Relaxed structures: HfO2

Films of HfO2 with (010) faces were cut to different thicknesses. Each has the bulk's composition, and bare surfaces. The in-plane lattice was held at the bulk's, and all atoms relaxed.

The (010) surface of HfO2 (Pca21), 5.0 Å film, relaxed in r2SCAN (VASP):
12
Lattice="5.0366 0 0 0 5.2218 0 0 0 17.2787" pbc="T T F"
O 3.002 3.464 6.564
O 0.484 4.369 6.564
Hf 1.411 2.981 7.575
Hf 3.93 4.851 7.575
O 2.572 1.214 8.206
O 0.054 1.397 8.206
O 2.572 3.825 9.073
O 0.054 4.008 9.073
Hf 1.411 0.371 9.704
Hf 3.93 2.24 9.704
O 3.002 0.853 10.715
O 0.484 1.758 10.715

The (010) surface of HfO2 (Pca21), 5.0 Å film, relaxed in PBEsol (Quantum ESPRESSO):
12
Lattice="5.0406 0 0 0 5.2233 0 0 0 17.2787" pbc="T T F"
O 3.006 3.458 6.56
O 0.485 4.377 6.56
Hf 1.407 2.985 7.578
Hf 3.928 4.85 7.578
O 2.578 1.222 8.204
O 0.058 1.39 8.204
O 2.578 3.833 9.074
O 0.058 4.002 9.074
Hf 1.407 0.373 9.7
Hf 3.928 2.239 9.7
O 3.006 0.846 10.719
O 0.485 1.765 10.719

The (010) surface of HfO2 (Pca21), 10.0 Å film, relaxed in r2SCAN (VASP):
24
Lattice="5.0366 0 0 0 5.2218 0 0 0 22.2768" pbc="T T F"
O 2.97 3.456 6.541
O 0.452 4.376 6.541
Hf 1.369 2.949 7.544
Hf 3.887 4.883 7.544
O 0.087 1.32 8.347
O 2.606 1.291 8.347
O 2.506 3.893 8.975
O 5.024 3.94 8.975
Hf 1.32 0.244 9.789
Hf 3.838 2.367 9.789
O 3.201 0.649 10.738
O 0.683 1.962 10.738
O 3.201 3.26 11.539
O 0.683 4.573 11.539
Hf 1.32 2.855 12.488
Hf 3.838 4.978 12.488
O 2.506 1.282 13.302
O 5.024 1.329 13.302
O 0.087 3.931 13.93
O 2.606 3.902 13.93
Hf 1.369 0.339 14.733
Hf 3.887 2.272 14.733
O 2.97 0.845 15.736
O 0.452 1.766 15.736

The (010) surface of HfO2 (Pca21), 10.0 Å film, relaxed in PBEsol (Quantum ESPRESSO):
24
Lattice="5.0406 0 0 0 5.2233 0 0 0 22.2768" pbc="T T F"
O 2.976 3.452 6.531
O 0.455 4.383 6.531
Hf 1.367 2.951 7.54
Hf 3.887 4.884 7.54
O 0.089 1.321 8.339
O 2.609 1.291 8.339
O 2.514 3.895 8.973
O 5.034 3.94 8.973
Hf 1.318 0.246 9.784
Hf 3.838 2.365 9.784
O 3.199 0.646 10.735
O 0.679 1.965 10.735
O 3.199 3.258 11.542
O 0.679 4.577 11.542
Hf 1.318 2.858 12.492
Hf 3.838 4.977 12.492
O 2.514 1.283 13.304
O 5.034 1.328 13.304
O 0.089 3.932 13.938
O 2.609 3.903 13.938
Hf 1.367 0.339 14.737
Hf 3.887 2.272 14.737
O 2.976 0.84 15.746
O 0.455 1.772 15.746

The (010) surface of HfO2 (Pca21), 15.0 Å film, relaxed in r2SCAN (VASP):
36
Lattice="5.0366 0 0 0 5.2218 0 0 0 27.2749" pbc="T T F"
O 2.954 3.457 6.533
O 0.436 4.376 6.533
Hf 1.353 2.947 7.535
Hf 3.872 4.886 7.535
O 0.075 1.316 8.35
O 2.593 1.295 8.35
O 2.487 3.899 8.964
O 5.006 3.934 8.964
Hf 1.299 0.232 9.789
Hf 3.817 2.379 9.789
O 3.153 0.671 10.76
O 0.635 1.94 10.76
O 3.195 3.273 11.521
O 0.677 4.56 11.521
Hf 1.337 2.803 12.479
Hf 3.855 5.03 12.479
O 0.068 1.235 13.426
O 2.586 1.376 13.426
O 0.068 3.846 13.849
O 2.586 3.987 13.849
Hf 1.337 0.192 14.796
Hf 3.855 2.419 14.796
O 3.195 0.662 15.754
O 0.677 1.949 15.754
O 3.153 3.282 16.515
O 0.635 4.551 16.515
Hf 1.299 2.843 17.486
Hf 3.817 4.99 17.486
O 2.487 1.288 18.311
O 5.006 1.323 18.311
O 0.075 3.927 18.925
O 2.593 3.906 18.925
Hf 1.353 0.336 19.74
Hf 3.872 2.275 19.74
O 2.954 0.846 20.742
O 0.436 1.765 20.742

The (010) surface of HfO2 (Pca21), 15.0 Å film, relaxed in PBEsol (Quantum ESPRESSO):
36
Lattice="5.0406 0 0 0 5.2233 0 0 0 27.2749" pbc="T T F"
O 2.958 3.452 6.519
O 0.438 4.383 6.519
Hf 1.35 2.948 7.528
Hf 3.87 4.886 7.528
O 0.074 1.318 8.337
O 2.594 1.294 8.337
O 2.495 3.9 8.958
O 5.015 3.935 8.958
Hf 1.297 0.235 9.779
Hf 3.817 2.377 9.779
O 3.153 0.668 10.751
O 0.633 1.943 10.751
O 3.197 3.273 11.521
O 0.677 4.562 11.521
Hf 1.337 2.805 12.478
Hf 3.857 5.03 12.478
O 0.073 1.243 13.421
O 2.593 1.368 13.421
O 0.073 3.855 13.854
O 2.593 3.98 13.854
Hf 1.337 0.193 14.797
Hf 3.857 2.419 14.797
O 3.197 0.661 15.754
O 0.677 1.95 15.754
O 3.153 3.28 16.524
O 0.633 4.555 16.524
Hf 1.297 2.846 17.495
Hf 3.817 4.989 17.495
O 2.495 1.289 18.317
O 5.015 1.323 18.317
O 0.074 3.929 18.938
O 2.594 3.906 18.938
Hf 1.35 0.337 19.747
Hf 3.87 2.275 19.747
O 2.958 0.841 20.756
O 0.438 1.771 20.756
